Relaxed structures: TaNb3VN5

Biaxial strain was applied to TaNb3VN5 in the (001) plane. Positive strain is tensile. Indices refer to the conventional cell of the ordered crystal (Cm). The atoms and the rest of the lattice relaxed, so that the only stress is the imposed one.

TaNb3VN5 (Cm), relaxed in PBEsol (VASP):
{"group": "Cm", "cell": {"a": 7.545, "b": 2.9, "c": 9.816, "beta": 107.65}, "sites": [["N", "2a", 0.0021, 0, 0.3362], ["N", "2a", 0.0961, 0.5, 0.7335], ["N", "2a", 0.1996, 0, 0.1304], ["N", "2a", 0.302, 0.5, 0.5402], ["N", "2a", 0.3992, 0, 0.9256], ["Nb", "2a", 0.0001, 0.5, 0.1648], ["Nb", "2a", 0.1973, 0.5, 0.9597], ["Nb", "2a", 0.3011, 0, 0.3686], ["Ta", "2a", 0.1014, 0, 0.5729], ["V", "2a", 0.4011, 0.5, 0.7679]]}

TaNb3VN5 (Cm), -1.2% biaxial strain in the (001) plane, relaxed in r2SCAN (VASP):
{"group": "Cm", "cell": {"a": 7.502, "b": 2.884, "c": 9.934, "beta": 107.35}, "sites": [["N", "2a", 0.1007, 0.5, 0.0744], ["N", "2a", 0.1984, 0, 0.4599], ["N", "2a", 0.3003, 0.5, 0.8698], ["N", "2a", 0.4031, 0, 0.2661], ["N", "2a", 0.4978, 0.5, 0.6636], ["Nb", "2a", 0.199, 0.5, 0.6313], ["Nb", "2a", 0.3029, 0, 0.0407], ["Nb", "2a", 0.4999, 0, 0.8352], ["Ta", "2a", 0.399, 0.5, 0.427], ["V", "2a", 0.0989, 0, 0.232]]}

TaNb3VN5 (Cm), -1.2% biaxial strain in the (001) plane, relaxed in PBEsol (VASP):
{"group": "Cm", "cell": {"a": 7.455, "b": 2.866, "c": 9.869, "beta": 107.32}, "sites": [["N", "2a", 0.0024, 0, 0.3362], ["N", "2a", 0.0965, 0.5, 0.7342], ["N", "2a", 0.1998, 0, 0.1304], ["N", "2a", 0.3022, 0.5, 0.5402], ["N", "2a", 0.399, 0, 0.9254], ["Nb", "2a", 0.197, 0.5, 0.9595], ["Nb", "2a", 0.301, 0, 0.3686], ["Nb", "2a", 0.4999, 0, 0.1647], ["Ta", "2a", 0.1013, 0, 0.573], ["V", "2a", 0.4008, 0.5, 0.7678]]}

TaNb3VN5 (Cm), -2.4% biaxial strain in the (001) plane, relaxed in r2SCAN (VASP):
{"group": "Cm", "cell": {"a": 7.411, "b": 2.849, "c": 9.991, "beta": 107.02}, "sites": [["N", "2a", 0.0023, 0, 0.3362], ["N", "2a", 0.0972, 0.5, 0.7346], ["N", "2a", 0.1998, 0, 0.1299], ["N", "2a", 0.3017, 0.5, 0.5399], ["N", "2a", 0.3991, 0, 0.9251], ["Nb", "2a", 0.1969, 0.5, 0.9592], ["Nb", "2a", 0.301, 0, 0.3689], ["Nb", "2a", 0.4999, 0, 0.1648], ["Ta", "2a", 0.101, 0, 0.5733], ["V", "2a", 0.401, 0.5, 0.768]]}

TaNb3VN5 (Cm), -2.4% biaxial strain in the (001) plane, relaxed in PBEsol (VASP):
{"group": "Cm", "cell": {"a": 7.364, "b": 2.831, "c": 9.925, "beta": 106.99}, "sites": [["N", "2a", 0.1012, 0.5, 0.0751], ["N", "2a", 0.1977, 0, 0.46], ["N", "2a", 0.3001, 0.5, 0.8698], ["N", "2a", 0.403, 0, 0.265], ["N", "2a", 0.4975, 0.5, 0.664], ["Nb", "2a", 0.0003, 0.5, 0.8353], ["Nb", "2a", 0.199, 0.5, 0.6312], ["Nb", "2a", 0.3033, 0, 0.0406], ["Ta", "2a", 0.3987, 0.5, 0.4268], ["V", "2a", 0.0993, 0, 0.2321]]}

TaNb3VN5 (Cm), -3.6% biaxial strain in the (001) plane, relaxed in r2SCAN (VASP):
{"group": "Cm", "cell": {"a": 7.32, "b": 2.814, "c": 10.056, "beta": 106.68}, "sites": [["N", "2a", 0.0024, 0, 0.3357], ["N", "2a", 0.0976, 0.5, 0.7353], ["N", "2a", 0.1998, 0, 0.1295], ["N", "2a", 0.3018, 0.5, 0.5396], ["N", "2a", 0.3989, 0, 0.9245], ["Nb", "2a", 0.1967, 0.5, 0.9591], ["Nb", "2a", 0.3011, 0, 0.3692], ["Nb", "2a", 0.4998, 0, 0.165], ["Ta", "2a", 0.1011, 0, 0.5739], ["V", "2a", 0.4009, 0.5, 0.7682]]}

TaNb3VN5 (Cm), -3.6% biaxial strain in the (001) plane, relaxed in PBEsol (VASP):
{"group": "Cm", "cell": {"a": 7.274, "b": 2.796, "c": 9.99, "beta": 106.65}, "sites": [["N", "2a", 0.0026, 0, 0.3357], ["N", "2a", 0.0975, 0.5, 0.7357], ["N", "2a", 0.1999, 0, 0.1297], ["N", "2a", 0.3025, 0.5, 0.5397], ["N", "2a", 0.3985, 0, 0.9242], ["Nb", "2a", 0.1964, 0.5, 0.9593], ["Nb", "2a", 0.3011, 0, 0.3691], ["Nb", "2a", 0.4996, 0, 0.1649], ["Ta", "2a", 0.1014, 0, 0.5737], ["V", "2a", 0.4005, 0.5, 0.768]]}

TaNb3VN5 (Cm), -3.6% biaxial strain in the (001) plane, other dimensions held, relaxed in r2SCAN (VASP):
{"group": "Cm", "cell": {"a": 7.32, "b": 2.814, "c": 9.848, "beta": 107.09}, "sites": [["N", "2a", 0.0026, 0, 0.3362], ["N", "2a", 0.0968, 0.5, 0.7348], ["N", "2a", 0.1999, 0, 0.1301], ["N", "2a", 0.3023, 0.5, 0.5402], ["N", "2a", 0.3989, 0, 0.9248], ["Nb", "2a", 0.1967, 0.5, 0.9592], ["Nb", "2a", 0.301, 0, 0.3687], ["Nb", "2a", 0.4998, 0, 0.1647], ["Ta", "2a", 0.1014, 0, 0.5733], ["V", "2a", 0.4006, 0.5, 0.7678]]}

TaNb3VN5 (Cm), -3.6% biaxial strain in the (001) plane, other dimensions held, relaxed in PBEsol (VASP):
{"group": "Cm", "cell": {"a": 7.274, "b": 2.796, "c": 9.784, "beta": 107.05}, "sites": [["N", "2a", 0.0027, 0, 0.3361], ["N", "2a", 0.0966, 0.5, 0.7351], ["N", "2a", 0.2, 0, 0.1303], ["N", "2a", 0.3029, 0.5, 0.5403], ["N", "2a", 0.3986, 0, 0.9245], ["Nb", "2a", 0.1966, 0.5, 0.9594], ["Nb", "2a", 0.3011, 0, 0.3687], ["Nb", "2a", 0.4996, 0, 0.1646], ["Ta", "2a", 0.1017, 0, 0.5733], ["V", "2a", 0.4003, 0.5, 0.7676]]}
